Computed properties of Sn2ScTaO6 (Fm-3m)

Sn2ScTaO6 was built from Pb2FeTaO6 (Fm-3m) by replacing Pb by Sn, then replacing Fe by Sc.

The geometry is from PBEsol (VASP, 520 eV cutoff) under symmetry constraints. Values from the machine-learned potential SevenNet-l3i5 follow a separate relaxation.

Computing times, on virtual CPUs of a shared server
Method | k-points | One run
PBEsol (VASP) | 7×7×7 | 96 s on 1 CPU
SevenNet-l3i5 | n/a | under 1 s on 1 CPU
One run is the wall time to compute the 10-atom cell from scratch, at fixed geometry with those k-points, plus any analysis of its bands, orbitals and charges, which differs between methods.

A machine-learned potential finds that this structure, once disturbed, distorts and gains at least 95 meV per atom.

Property | Method and value
Band gap (eV) | PBEsol gives 1.78
Formation energy (eV/atom) | PBEsol gives −2.336
Volume per atom (Å³) | PBEsol gives 13.18, SevenNet-l3i5 gives 13.65
Harmonic-mean electron mass (m_e) | PBEsol gives 0.242
Harmonic-mean hole mass (m_e) | PBEsol gives 0.37

In PBEsol the gap is direct; the valence edge is mainly O p and Sn s; the conduction edge is mainly Sn p.

At 0 K, SevenNet-l3i5 finds it unstable, with imaginary vibration at the zone centre (down to 175i cm⁻¹).

data_Sn2ScTaO6
_symmetry_space_group_name_H-M 'Fm-3m'
_symmetry_Int_Tables_number 225
_cell_length_a 8.079
_cell_length_b 8.079
_cell_length_c 8.079
_cell_angle_alpha 90
_cell_angle_beta 90
_cell_angle_gamma 90
loop_
_atom_site_label
_atom_site_fract_x
_atom_site_fract_y
_atom_site_fract_z
O1 0 0 0.2446
Sc1 0 0 0.5
Ta1 0 0 0
Sn1 0.25 0.25 0.25

Sc has 6 O at 2.06 Å; Ta has 6 O at 1.98 Å.